Relaxed structures: Cs2TeCl6

Biaxial strain was applied to Cs2TeCl6 in the (001) plane. Positive strain is tensile. The atoms and the rest of the lattice relaxed, so that the only stress is the imposed one.

Cs2TeCl6 (Fm-3m), -1% biaxial strain in the (001) plane, relaxed in PBEsol (VASP):
{"group": "I4/mmm", "cell": {"a": 7.297, "c": 10.52}, "sites": [["Cl", "4e", 0, 0, 0.2421], ["Cl", "8h", 0.2463, 0.2463, 0], ["Cs", "4d", 0, 0.5, 0.25], ["Te", "2a", 0, 0, 0]]}

Cs2TeCl6 (Fm-3m), +1% biaxial strain in the (001) plane, relaxed in PBEsol (VASP):
{"group": "I4/mmm", "cell": {"a": 7.444, "c": 10.337}, "sites": [["Cl", "4e", 0, 0, 0.2459], ["Cl", "8h", 0.2419, 0.2419, 0], ["Cs", "4d", 0, 0.5, 0.25], ["Te", "2a", 0, 0, 0]]}

Cs2TeCl6 (Fm-3m), +2% biaxial strain in the (001) plane, relaxed in PBEsol (VASP):
{"group": "I4/mmm", "cell": {"a": 7.518, "c": 10.244}, "sites": [["Cl", "4e", 0, 0, 0.248], ["Cl", "8h", 0.2398, 0.2398, 0], ["Cs", "4d", 0, 0.5, 0.25], ["Te", "2a", 0, 0, 0]]}

Cs2TeCl6 (Fm-3m), +2% biaxial strain in the (001) plane, other dimensions held, relaxed in PBEsol (VASP):
{"group": "I4/mmm", "cell": {"a": 7.518, "c": 10.423}, "sites": [["Cl", "4e", 0, 0, 0.2441], ["Cl", "8h", 0.2398, 0.2398, 0], ["Cs", "4d", 0, 0.5, 0.25], ["Te", "2a", 0, 0, 0]]}
